Relaxed structures: In2NP

In In2NP, every In atom was replaced by Al or Ga. Each began in the structure of In2NP, and the atoms and the lattice relaxed within its symmetry.

In2NP (Pmn21), relaxed in PBEsol (VASP):
{"group": "Pmn2_1", "cell": {"a": 3.793, "b": 6.752, "c": 6.191}, "sites": [["In", "2a", 0, 0.1156, 0.9675], ["In", "2a", 0, 0.4519, 0.5325], ["N", "2a", 0, 0.4284, 0.8883], ["P", "2a", 0, 0.1055, 0.3717]]}

Ga2NP (Pmn21), relaxed in PBEsol (VASP):
{"group": "Pmn2_1", "cell": {"a": 3.483, "b": 6.156, "c": 5.699}, "sites": [["Ga", "2a", 0, 0.1255, 0.9706], ["Ga", "2a", 0, 0.4447, 0.532], ["N", "2a", 0, 0.434, 0.8863], ["P", "2a", 0, 0.0949, 0.3711]]}
